Relaxed structures: CoNi2Si6

Films of CoNi2Si6 with (11-20) faces were cut to different thicknesses. Each has the bulk's composition, and bare surfaces. Indices refer to the conventional cell of the ordered crystal (P-3m1). On the cubic axes of the simpler crystal in which Co and Ni aren't told apart, (11-20) is of the type {110}. The in-plane lattice was held at the bulk's, and all atoms relaxed.

The (11-20) surface of CoNi2Si6 (P-3m1), 5.7 Å film, relaxed in PBE (VASP):
27
Lattice="9.4135 0 0 0 6.5867 0 0 0 16.8029" pbc="T T F"
Si 3.865 1.166 6.397
Si 5.549 5.42 6.397
Ni 6.265 1.105 6.524
Si 8.655 1.088 6.518
Si 2.362 3.216 6.455
Co 0 3.293 6.524
Si 7.052 3.371 6.455
Si 0.758 5.499 6.518
Ni 3.148 5.482 6.524
Co 0 0 8.401
Si 2.33 0.01 8.401
Si 0.776 2.221 8.401
Ni 3.167 2.179 8.401
Si 5.501 2.198 8.401
Si 3.913 4.388 8.401
Ni 6.247 4.408 8.401
Si 8.637 4.366 8.401
Si 7.083 6.577 8.401
Ni 6.265 1.105 10.279
Si 8.655 1.088 10.285
Si 2.362 3.216 10.348
Co 0 3.293 10.279
Si 7.052 3.371 10.348
Si 0.758 5.499 10.285
Ni 3.148 5.482 10.279
Si 3.865 1.166 10.405
Si 5.549 5.42 10.405

The (11-20) surface of CoNi2Si6 (P-3m1), 7.6 Å film, relaxed in PBE (VASP):
36
Lattice="9.4135 0 0 0 6.5867 0 0 0 18.7043" pbc="T T F"
Ni 6.277 1.084 6.438
Ni 3.137 5.503 6.438
Si 8.697 1.047 6.485
Si 3.848 1.189 6.461
Si 2.36 3.216 6.487
Co 0 3.293 6.465
Si 7.053 3.37 6.487
Si 5.566 5.397 6.461
Si 0.717 5.54 6.485
Si 2.309 0.007 8.32
Si 0.742 2.214 8.344
Si 5.502 2.182 8.3
Si 3.911 4.405 8.3
Si 8.671 4.373 8.344
Si 7.105 6.58 8.32
Co 0 0 8.465
Ni 3.151 2.199 8.507
Ni 6.263 4.388 8.507
Ni 6.263 1.094 10.197
Co 0 3.293 10.24
Ni 3.151 5.492 10.197
Si 3.911 1.111 10.404
Si 8.671 1.079 10.36
Si 2.309 3.3 10.384
Si 7.105 3.286 10.384
Si 0.742 5.507 10.36
Si 5.502 5.475 10.404
Co 0 0 12.239
Si 7.053 0.077 12.217
Si 5.566 2.104 12.244
Si 0.717 2.247 12.22
Si 8.697 4.34 12.22
Si 3.848 4.483 12.244
Si 2.36 6.51 12.217
Ni 3.137 2.209 12.266
Ni 6.277 4.377 12.266
